Relaxed structures: WC

A uniaxial stress strained WC along [11-20]. Positive strain is tensile. The atoms and the rest of the lattice relaxed, so that the only stress is the imposed one.

WC (P-6m2), relaxed in SOGGA (VASP):
{"group": "P-6m2", "cell": {"a": 2.894, "c": 2.827}, "sites": [["C", "1b", 0, 0, 0.5], ["W", "1e", "2/3", "1/3", 0]]}

WC (P-6m2), relaxed in HSE12s (our DFT code):
{"group": "P-6m2", "cell": {"a": 2.893, "c": 2.82}, "sites": [["C", "1b", 0, 0, 0.5], ["W", "1e", "2/3", "1/3", 0]]}

WC (P-6m2), -3% uniaxial strain along [11-20], relaxed in r2SCAN (our DFT code):
{"group": "Amm2", "cell": {"a": 2.847, "b": 2.825, "c": 5.088}, "sites": [["C", "2b", 0.5, 0, 0.6678], ["W", "2a", 0, 0, 0.9989]]}

WC (P-6m2), -3% uniaxial strain along [11-20], relaxed in PBEsol (our DFT code):
{"group": "Amm2", "cell": {"a": 2.839, "b": 2.812, "c": 5.065}, "sites": [["C", "2b", 0.5, 0, 0.668], ["W", "2a", 0, 0, 0.9987]]}

WC (P-6m2), -3% uniaxial strain along [11-20], relaxed in SOGGA (VASP):
{"group": "Amm2", "cell": {"a": 2.838, "b": 2.807, "c": 5.057}, "sites": [["C", "2b", 0.5, 0, 0.668], ["W", "2a", 0, 0, 0.9986]]}

WC (P-6m2), -3% uniaxial strain along [11-20], relaxed in HSE06 (our DFT code):
{"group": "Amm2", "cell": {"a": 2.837, "b": 2.812, "c": 5.062}, "sites": [["C", "2b", 0.5, 0, 0.6676], ["W", "2a", 0, 0, 0.9991]]}

WC (P-6m2), -3% uniaxial strain along [11-20], relaxed in HSE12s (our DFT code):
{"group": "Amm2", "cell": {"a": 2.83, "b": 2.807, "c": 5.053}, "sites": [["C", "2b", 0.5, 0, 0.6676], ["W", "2a", 0, 0, 0.9991]]}

WC (P-6m2), -1.5% uniaxial strain along [11-20], relaxed in r2SCAN (our DFT code):
{"group": "Amm2", "cell": {"a": 2.842, "b": 2.868, "c": 5.067}, "sites": [["C", "2b", 0.5, 0, 0.6672], ["W", "2a", 0, 0, 0.9994]]}

WC (P-6m2), -1.5% uniaxial strain along [11-20], relaxed in PBEsol (our DFT code):
{"group": "Amm2", "cell": {"a": 2.833, "b": 2.855, "c": 5.044}, "sites": [["C", "2b", 0.5, 0, 0.6674], ["W", "2a", 0, 0, 0.9993]]}

WC (P-6m2), -1.5% uniaxial strain along [11-20], relaxed in SOGGA (VASP):
{"group": "Amm2", "cell": {"a": 2.832, "b": 2.851, "c": 5.036}, "sites": [["C", "2b", 0.5, 0, 0.6674], ["W", "2a", 0, 0, 0.9993]]}

WC (P-6m2), -1.5% uniaxial strain along [11-20], relaxed in HSE06 (our DFT code):
{"group": "Amm2", "cell": {"a": 2.832, "b": 2.856, "c": 5.042}, "sites": [["C", "2b", 0.5, 0, 0.6671], ["W", "2a", 0, 0, 0.9996]]}

WC (P-6m2), -1.5% uniaxial strain along [11-20], relaxed in HSE12s (our DFT code):
{"group": "Amm2", "cell": {"a": 2.825, "b": 2.85, "c": 5.032}, "sites": [["C", "2b", 0.5, 0, 0.6671], ["W", "2a", 0, 0, 0.9996]]}

WC (P-6m2), +1.5% uniaxial strain along [11-20], relaxed in r2SCAN (our DFT code):
{"group": "Amm2", "cell": {"a": 2.832, "b": 2.956, "c": 5.019}, "sites": [["C", "2b", 0.5, 0, 0.3339], ["W", "2a", 0, 0, 0.9994]]}

WC (P-6m2), +1.5% uniaxial strain along [11-20], relaxed in PBEsol (our DFT code):
{"group": "Amm2", "cell": {"a": 2.823, "b": 2.942, "c": 4.994}, "sites": [["C", "2b", 0.5, 0, 0.3341], ["W", "2a", 0, 0, 0.9992]]}

WC (P-6m2), +1.5% uniaxial strain along [11-20], relaxed in SOGGA (VASP):
{"group": "Amm2", "cell": {"a": 2.822, "b": 2.937, "c": 4.986}, "sites": [["C", "2b", 0.5, 0, 0.3341], ["W", "2a", 0, 0, 0.9992]]}

WC (P-6m2), +1.5% uniaxial strain along [11-20], relaxed in HSE06 (our DFT code):
{"group": "Amm2", "cell": {"a": 2.821, "b": 2.943, "c": 5.002}, "sites": [["C", "2b", 0.5, 0, 0.3338], ["W", "2a", 0, 0, 0.9996]]}

WC (P-6m2), +1.5% uniaxial strain along [11-20], relaxed in HSE12s (our DFT code):
{"group": "Amm2", "cell": {"a": 2.814, "b": 2.937, "c": 4.992}, "sites": [["C", "2b", 0.5, 0, 0.3338], ["W", "2a", 0, 0, 0.9996]]}

WC (P-6m2), +3% uniaxial strain along [11-20], relaxed in r2SCAN (our DFT code):
{"group": "Amm2", "cell": {"a": 2.826, "b": 2.999, "c": 4.997}, "sites": [["C", "2b", 0.5, 0, 0.3345], ["W", "2a", 0, 0, 0.9988]]}

WC (P-6m2), +3% uniaxial strain along [11-20], relaxed in PBEsol (our DFT code):
{"group": "Amm2", "cell": {"a": 2.817, "b": 2.985, "c": 4.973}, "sites": [["C", "2b", 0.5, 0, 0.3347], ["W", "2a", 0, 0, 0.9986]]}

WC (P-6m2), +3% uniaxial strain along [11-20], relaxed in SOGGA (VASP):
{"group": "Amm2", "cell": {"a": 2.816, "b": 2.981, "c": 4.965}, "sites": [["C", "2b", 0.5, 0, 0.3348], ["W", "2a", 0, 0, 0.9986]]}

WC (P-6m2), +3% uniaxial strain along [11-20], relaxed in LDA (Quantum ESPRESSO):
{"group": "Amm2", "cell": {"a": 2.803, "b": 2.972, "c": 4.95}, "sites": [["C", "2b", 0.5, 0, 0.3347], ["W", "2a", 0, 0, 0.9986]]}

WC (P-6m2), +3% uniaxial strain along [11-20], relaxed in HSE06 (our DFT code):
{"group": "Amm2", "cell": {"a": 2.816, "b": 2.986, "c": 4.978}, "sites": [["C", "2b", 0.5, 0, 0.3343], ["W", "2a", 0, 0, 0.999]]}

WC (P-6m2), +3% uniaxial strain along [11-20], relaxed in HSE12s (our DFT code):
{"group": "Amm2", "cell": {"a": 2.809, "b": 2.98, "c": 4.968}, "sites": [["C", "2b", 0.5, 0, 0.3344], ["W", "2a", 0, 0, 0.999]]}

WC (P-6m2), +3% uniaxial strain along [11-20], other dimensions held, relaxed in r2SCAN (our DFT code):
{"group": "Amm2", "cell": {"a": 2.837, "b": 2.999, "c": 5.044}, "sites": [["C", "2b", 0.5, 0, 0.3341], ["W", "2a", 0, 0, 0.9992]]}

WC (P-6m2), +3% uniaxial strain along [11-20], other dimensions held, relaxed in PBEsol (our DFT code):
{"group": "Amm2", "cell": {"a": 2.828, "b": 2.985, "c": 5.02}, "sites": [["C", "2b", 0.5, 0, 0.3343], ["W", "2a", 0, 0, 0.999]]}

WC (P-6m2), +3% uniaxial strain along [11-20], other dimensions held, relaxed in SOGGA (VASP):
{"group": "Amm2", "cell": {"a": 2.827, "b": 2.981, "c": 5.012}, "sites": [["C", "2b", 0.5, 0, 0.3344], ["W", "2a", 0, 0, 0.999]]}

WC (P-6m2), +3% uniaxial strain along [11-20], other dimensions held, relaxed in HSE06 (our DFT code):
{"group": "Amm2", "cell": {"a": 2.826, "b": 2.986, "c": 5.021}, "sites": [["C", "2b", 0.5, 0, 0.3339], ["W", "2a", 0, 0, 0.9994]]}

WC (P-6m2), +3% uniaxial strain along [11-20], other dimensions held, relaxed in HSE12s (our DFT code):
{"group": "Amm2", "cell": {"a": 2.82, "b": 2.98, "c": 5.012}, "sites": [["C", "2b", 0.5, 0, 0.334], ["W", "2a", 0, 0, 0.9994]]}
